Relaxed structures: TiCo3

In TiCo3, every Co atom was replaced by Ni or Ru. Each began in the structure of TiCo3, and the atoms and the lattice relaxed within its symmetry.

TiCo3 (Pm-3m), spin-polarized, relaxed in rSCAN (VASP) (doubtful):
{"group": "Pm-3m", "cell": {"a": 3.58}, "sites": [["Co", "3c", 0, 0.5, 0.5], ["Ti", "1a", 0, 0, 0]]}

TiCo3 (Pm-3m), spin-polarized, relaxed in MS-PBEl (VASP) (doubtful):
{"group": "Pm-3m", "cell": {"a": 3.604}, "sites": [["Co", "3c", 0, 0.5, 0.5], ["Ti", "1a", 0, 0, 0]]}

TiNi3 (Pm-3m), relaxed in rSCAN (VASP):
{"group": "Pm-3m", "cell": {"a": 3.568}, "sites": [["Ni", "3c", 0, 0.5, 0.5], ["Ti", "1a", 0, 0, 0]]}

TiNi3 (Pm-3m), relaxed in MS-PBEl (VASP):
{"group": "Pm-3m", "cell": {"a": 3.573}, "sites": [["Ni", "3c", 0, 0.5, 0.5], ["Ti", "1a", 0, 0, 0]]}

TiNi3 (Pm-3m), relaxed in WC (SIESTA):
{"group": "Pm-3m", "cell": {"a": 3.547}, "sites": [["Ni", "3c", 0, 0.5, 0.5], ["Ti", "1a", 0, 0, 0]]}

TiRu3 (Pm-3m), relaxed in rSCAN (VASP):
{"group": "Pm-3m", "cell": {"a": 3.825}, "sites": [["Ru", "3c", 0, 0.5, 0.5], ["Ti", "1a", 0, 0, 0]]}

TiRu3 (Pm-3m), relaxed in WC (SIESTA):
{"group": "Pm-3m", "cell": {"a": 3.824}, "sites": [["Ru", "3c", 0, 0.5, 0.5], ["Ti", "1a", 0, 0, 0]]}

TiRu3 (Pm-3m), held on the lattice of TiCo3, relaxed in r2SCAN (our DFT code):
{"group": "Pm-3m", "cell": {"a": 3.587}, "sites": [["Ru", "3c", 0, 0.5, 0.5], ["Ti", "1a", 0, 0, 0]]}

TiRu3 (Pm-3m), held on the lattice of TiCo3, relaxed in PBEsol (our DFT code):
{"group": "Pm-3m", "cell": {"a": 3.546}, "sites": [["Ru", "3c", 0, 0.5, 0.5], ["Ti", "1a", 0, 0, 0]]}

TiRu3 (Pm-3m), held on the lattice of TiCo3, relaxed in rSCAN (VASP):
{"group": "Pm-3m", "cell": {"a": 3.58}, "sites": [["Ru", "3c", 0, 0.5, 0.5], ["Ti", "1a", 0, 0, 0]]}

TiRu3 (Pm-3m), held on the lattice of TiCo3, relaxed in MS-PBEl (VASP):
{"group": "Pm-3m", "cell": {"a": 3.605}, "sites": [["Ru", "3c", 0, 0.5, 0.5], ["Ti", "1a", 0, 0, 0]]}

TiRu3 (Pm-3m), held on the lattice of TiCo3, relaxed in WC (SIESTA):
{"group": "Pm-3m", "cell": {"a": 3.541}, "sites": [["Ru", "3c", 0, 0.5, 0.5], ["Ti", "1a", 0, 0, 0]]}
